Relaxed structures: CaAl2S4

A uniaxial stress strained CaAl2S4 along [100]. Positive strain is tensile. Indices refer to the conventional cell of the ordered crystal (I422). The atoms and the rest of the lattice relaxed, so that the only stress is the imposed one.

CaAl2S4 (I422), relaxed in PBEsol (VASP):
{"group": "I422", "cell": {"a": 7.114, "c": 5.859}, "sites": [["Al", "4c", 0, 0.5, 0], ["Ca", "2b", 0, 0, 0.5], ["S", "8j", 0.1713, 0.3287, 0.75]]}

CaAl2S4 (I422), -1.6% uniaxial strain along [100], relaxed in PBEsol (VASP):
{"group": "I222", "cell": {"a": 5.866, "b": 7.0, "c": 7.171}, "sites": [["Al", "2c", 0, 0, 0.5], ["Al", "2d", 0, 0.5, 0], ["Ca", "2b", 0, 0.5, 0.5], ["S", "8k", 0.2499, 0.326, 0.1696]]}

CaAl2S4 (I422), -1.6% uniaxial strain along [100], relaxed in r2SCAN (VASP):
{"group": "I222", "cell": {"a": 5.884, "b": 7.122, "c": 7.307}, "sites": [["Al", "2c", 0, 0, 0.5], ["Al", "2d", 0, 0.5, 0], ["Ca", "2b", 0, 0.5, 0.5], ["S", "8k", 0.25, 0.3301, 0.1648]]}

CaAl2S4 (I422), -0.8% uniaxial strain along [100], relaxed in PBEsol (VASP):
{"group": "I222", "cell": {"a": 5.862, "b": 7.057, "c": 7.142}, "sites": [["Al", "2c", 0, 0, 0.5], ["Al", "2d", 0, 0.5, 0], ["Ca", "2b", 0, 0.5, 0.5], ["S", "8k", 0.25, 0.3274, 0.1704]]}

CaAl2S4 (I422), -0.8% uniaxial strain along [100], relaxed in r2SCAN (VASP):
{"group": "I222", "cell": {"a": 5.881, "b": 7.18, "c": 7.271}, "sites": [["Al", "2c", 0, 0, 0.5], ["Al", "2d", 0, 0.5, 0], ["Ca", "2b", 0, 0.5, 0.5], ["S", "8k", 0.25, 0.1684, 0.6659]]}

CaAl2S4 (I422), +0.8% uniaxial strain along [100], relaxed in PBEsol (VASP):
{"group": "I222", "cell": {"a": 5.856, "b": 7.086, "c": 7.171}, "sites": [["Al", "2c", 0, 0, 0.5], ["Al", "2d", 0, 0.5, 0], ["Ca", "2b", 0, 0.5, 0.5], ["S", "8k", 0.25, 0.3279, 0.1699]]}

CaAl2S4 (I422), +0.8% uniaxial strain along [100], relaxed in r2SCAN (VASP):
{"group": "I222", "cell": {"a": 5.876, "b": 7.206, "c": 7.296}, "sites": [["Al", "2c", 0, 0, 0.5], ["Al", "2d", 0, 0.5, 0], ["Ca", "2b", 0, 0.5, 0.5], ["S", "8k", 0.25, 0.332, 0.1655]]}

CaAl2S4 (I422), +1.6% uniaxial strain along [100], relaxed in PBEsol (VASP):
{"group": "I222", "cell": {"a": 5.852, "b": 7.06, "c": 7.228}, "sites": [["Al", "2c", 0, 0, 0.5], ["Al", "2d", 0, 0.5, 0], ["Ca", "2b", 0, 0.5, 0.5], ["S", "8k", 0.25, 0.327, 0.1686]]}

CaAl2S4 (I422), +1.6% uniaxial strain along [100], relaxed in r2SCAN (VASP):
{"group": "I222", "cell": {"a": 5.873, "b": 7.176, "c": 7.354}, "sites": [["Al", "2c", 0, 0, 0.5], ["Al", "2d", 0, 0.5, 0], ["Ca", "2b", 0, 0.5, 0.5], ["S", "8k", 0.25, 0.1691, 0.664]]}

CaAl2S4 (I422), +1.6% uniaxial strain along [100], other dimensions held, relaxed in PBEsol (VASP):
{"group": "I222", "cell": {"a": 5.859, "b": 7.114, "c": 7.228}, "sites": [["Al", "2c", 0, 0, 0.5], ["Al", "2d", 0, 0.5, 0], ["Ca", "2b", 0, 0.5, 0.5], ["S", "8k", 0.25, 0.3283, 0.1686]]}

CaAl2S4 (I422), +1.6% uniaxial strain along [100], other dimensions held, relaxed in r2SCAN (VASP):
{"group": "I222", "cell": {"a": 5.879, "b": 7.238, "c": 7.354}, "sites": [["Al", "2c", 0, 0, 0.5], ["Al", "2d", 0, 0.5, 0], ["Ca", "2b", 0, 0.5, 0.5], ["S", "8k", 0.25, 0.1676, 0.6642]]}
